Tetragonal ScZr3Sn2 from first principles

The starting structure is a calculated one from the Alexandria database (agm005890050).

The geometry is from r2SCAN (our DFT code, 500 eV cutoff) under symmetry constraints. Values from PBEsol (our DFT code) follow a separate relaxation.

Computing times, on virtual CPUs of a shared AMD EPYC server
Method | k-points | One run
r2SCAN (our DFT code) | 9×9×5 | 58 s on 1 CPU
PBEsol (our DFT code) | 9×9×5 | 41 s on 1 CPU
revTPSS (VASP) | 9×9×5 | not given
MS0 (VASP) | 9×9×5 | not given
HSE06 (our DFT code) | 7×7×4 | 74 s on 4 CPUs
HSE03 (our DFT code) | 7×7×4 | 59 s on 4 CPUs
One run is the wall time to compute the 6-atom cell from scratch, at fixed geometry with those k-points, plus any analysis of its bands, orbitals and charges, which differs between methods.

The plasma energy is the unscreened one, from the bands' slopes on the Fermi surface, which was sampled on a fine grid of its own, and not on the k-mesh. It is not the plasmon's energy, which is shifted by transitions between bands. Among metals that have been measured, Drude fits to optical data mostly come within 10% of such values for simple and noble metals. They are up to about 40% lower for transition metals and their compounds, and lower still for strongly correlated ones. The mean over directions is a root mean square, and can be far from the value in any one direction: here the values in the basal plane and along c differ by a factor of up to 1.8. The resistivity is only the part that phonons cause in a perfect, ordered crystal, by the Boltzmann equation with harmonic phonons and no thermal expansion. In tests, half of 74 compounds measured 1.1 to 2 times r2SCAN's value, or 1.2 to 2.1 times PBEsol's, in part from their defects. A quarter measured more, carbides often several times as much, and a few about a third less than was computed. With a mean free path under about 3 nm a real metal's resistivity begins to saturate. That is left out, and may be why PBEsol puts titanium's and vanadium's about 25% high. Vanadium's is 60% high in r2SCAN, which makes its coupling too strong. The mean over directions is the inverse of the mean conductivity, and is near a polycrystal's value.

The crystal is tetragonal (P-4m2). Its primitive cell in extended XYZ format, in Å:
6
Lattice="4.185 0 0 0 4.185 0 0 0 7.907" pbc="T T T"
Sc 0 0 0
Zr 2.093 2.093 0
Zr 0 2.093 2.754
Zr 2.093 0 5.153
Sn 0 2.093 5.712
Sn 2.093 0 2.195

At 0 K, r2SCAN finds no imaginary vibration in a supercell of 108 atoms.

Method | Formation energy (eV/atom) | Volume per atom (Å³) | Resistivity from phonons at 300 K (mean over directions), in μΩ cm | Drude plasma energy (mean over directions), in eV
r2SCAN | −0.523 | 23.08 | 70.4 | 3.06
PBEsol | −0.514 | 22.29 | 63.1 | 3.15

It has no band gap in r2SCAN, and the states at the Fermi level are mainly Zr d and Sc d. It has none in HSE06 or HSE03 either.